Relaxed structures: Ta2W3VC6

Biaxial strain was applied to Ta2W3VC6 in the (010) plane. Positive strain is tensile. Indices refer to the conventional cell of the ordered crystal (Cm). The atoms and the rest of the lattice relaxed, so that the only stress is the imposed one.

Ta2W3VC6 (Cm), relaxed in r2SCAN (VASP):
{"group": "Cm", "cell": {"a": 5.898, "b": 5.65, "c": 7.802, "beta": 100.91}, "sites": [["C", "4b", 0.1095, 0.2511, 0.4366], ["C", "4b", 0.2783, 0.249, 0.1133], ["C", "4b", 0.4461, 0.2519, 0.7848], ["Ta", "2a", 0.1626, 0.5, 0.6684], ["Ta", "2a", 0.1707, 0, 0.6659], ["V", "2a", 0.3304, 0.5, 0.3238], ["W", "2a", 0.0002, 0, 0.004], ["W", "2a", 0.0021, 0.5, 0.0043], ["W", "2a", 0.3327, 0, 0.331]]}

Ta2W3VC6 (Cm), -1% biaxial strain in the (010) plane, relaxed in r2SCAN (VASP):
{"group": "Cm", "cell": {"a": 5.839, "b": 5.671, "c": 7.723, "beta": 100.91}, "sites": [["C", "4b", 0.1095, 0.2511, 0.4363], ["C", "4b", 0.2784, 0.2493, 0.1135], ["C", "4b", 0.446, 0.2513, 0.7847], ["Ta", "2a", 0.1635, 0.5, 0.6678], ["Ta", "2a", 0.1694, 0, 0.6653], ["V", "2a", 0.3306, 0.5, 0.3248], ["W", "2a", 0.0002, 0, 0.0041], ["W", "2a", 0.0021, 0.5, 0.0045], ["W", "2a", 0.3328, 0, 0.331]]}

Ta2W3VC6 (Cm), -1% biaxial strain in the (010) plane, relaxed in PBEsol (GPAW):
{"group": "Cm", "cell": {"a": 5.791, "b": 5.655, "c": 7.667, "beta": 100.89}, "sites": [["C", "4b", 0.109, 0.2506, 0.4353], ["C", "4b", 0.2784, 0.2496, 0.1135], ["C", "4b", 0.4463, 0.2503, 0.7856], ["Ta", "2a", 0.1654, 0.5, 0.6661], ["Ta", "2a", 0.1671, 0, 0.6648], ["V", "2a", 0.3317, 0.5, 0.3275], ["W", "2a", 0.0002, 0, 0.0041], ["W", "2a", 0.002, 0.5, 0.0044], ["W", "2a", 0.3328, 0, 0.3309]]}

Ta2W3VC6 (Cm), -2% biaxial strain in the (010) plane, relaxed in r2SCAN (VASP):
{"group": "Cm", "cell": {"a": 5.78, "b": 5.693, "c": 7.645, "beta": 100.91}, "sites": [["C", "4b", 0.1094, 0.2511, 0.4361], ["C", "4b", 0.2785, 0.2496, 0.1137], ["C", "4b", 0.446, 0.2508, 0.7847], ["Ta", "2a", 0.1642, 0.5, 0.6672], ["Ta", "2a", 0.1684, 0, 0.6649], ["V", "2a", 0.3308, 0.5, 0.3258], ["W", "2a", 0.0002, 0, 0.0042], ["W", "2a", 0.0022, 0.5, 0.0046], ["W", "2a", 0.3328, 0, 0.331]]}

Ta2W3VC6 (Cm), -2% biaxial strain in the (010) plane, relaxed in PBEsol (GPAW):
{"group": "Cm", "cell": {"a": 5.732, "b": 5.679, "c": 7.589, "beta": 100.89}, "sites": [["C", "4b", 0.109, 0.2506, 0.4352], ["C", "4b", 0.2785, 0.2499, 0.1137], ["C", "4b", 0.4463, 0.25, 0.7854], ["Ta", "2a", 0.1658, 0.5, 0.6657], ["Ta", "2a", 0.1666, 0, 0.6645], ["V", "2a", 0.3318, 0.5, 0.3279], ["W", "2a", 0.0002, 0, 0.0042], ["W", "2a", 0.002, 0.5, 0.0045], ["W", "2a", 0.3328, 0, 0.331]]}

Ta2W3VC6 (Cm), -3% biaxial strain in the (010) plane, relaxed in r2SCAN (VASP):
{"group": "Cm", "cell": {"a": 5.721, "b": 5.718, "c": 7.567, "beta": 100.91}, "sites": [["C", "4b", 0.1093, 0.251, 0.4359], ["C", "4b", 0.2785, 0.2501, 0.1139], ["C", "4b", 0.446, 0.2503, 0.7847], ["Ta", "2a", 0.1649, 0.5, 0.6665], ["Ta", "2a", 0.1675, 0, 0.6645], ["V", "2a", 0.3311, 0.5, 0.3266], ["W", "2a", 0.0003, 0, 0.0043], ["W", "2a", 0.0022, 0.5, 0.0047], ["W", "2a", 0.3329, 0, 0.3311]]}

Ta2W3VC6 (Cm), -3% biaxial strain in the (010) plane, relaxed in PBEsol (GPAW):
{"group": "Cm", "cell": {"a": 5.674, "b": 5.706, "c": 7.512, "beta": 100.89}, "sites": [["C", "4b", 0.1089, 0.2505, 0.4351], ["C", "4b", 0.2785, 0.2502, 0.114], ["C", "4b", 0.4463, 0.2498, 0.7853], ["Ta", "2a", 0.1661, 0.5, 0.6653], ["Ta", "2a", 0.1662, 0, 0.6643], ["V", "2a", 0.3319, 0.5, 0.3283], ["W", "2a", 0.0003, 0, 0.0043], ["W", "2a", 0.0021, 0.5, 0.0047], ["W", "2a", 0.3329, 0, 0.3311]]}

Ta2W3VC6 (Cm), -3% biaxial strain in the (010) plane, other dimensions held, relaxed in r2SCAN (VASP):
{"group": "Cm", "cell": {"a": 5.721, "b": 5.65, "c": 7.567, "beta": 100.91}, "sites": [["C", "4b", 0.1093, 0.2509, 0.4357], ["C", "4b", 0.2786, 0.2503, 0.1141], ["C", "4b", 0.446, 0.2505, 0.7847], ["Ta", "2a", 0.1648, 0.5, 0.6664], ["Ta", "2a", 0.1676, 0, 0.6646], ["V", "2a", 0.3313, 0.5, 0.3268], ["W", "2a", 0.0003, 0, 0.0043], ["W", "2a", 0.0021, 0.5, 0.0046], ["W", "2a", 0.3328, 0, 0.3311]]}

Ta2W3VC6 (Cm), -3% biaxial strain in the (010) plane, other dimensions held, relaxed in PBEsol (GPAW):
{"group": "Cm", "cell": {"a": 5.674, "b": 5.633, "c": 7.512, "beta": 100.89}, "sites": [["C", "4b", 0.1088, 0.2504, 0.4349], ["C", "4b", 0.2786, 0.2505, 0.1142], ["C", "4b", 0.4463, 0.2498, 0.7853], ["Ta", "2a", 0.166, 0.5, 0.6651], ["Ta", "2a", 0.1662, 0, 0.6643], ["V", "2a", 0.332, 0.5, 0.3284], ["W", "2a", 0.0003, 0, 0.0043], ["W", "2a", 0.002, 0.5, 0.0046], ["W", "2a", 0.3328, 0, 0.3311]]}
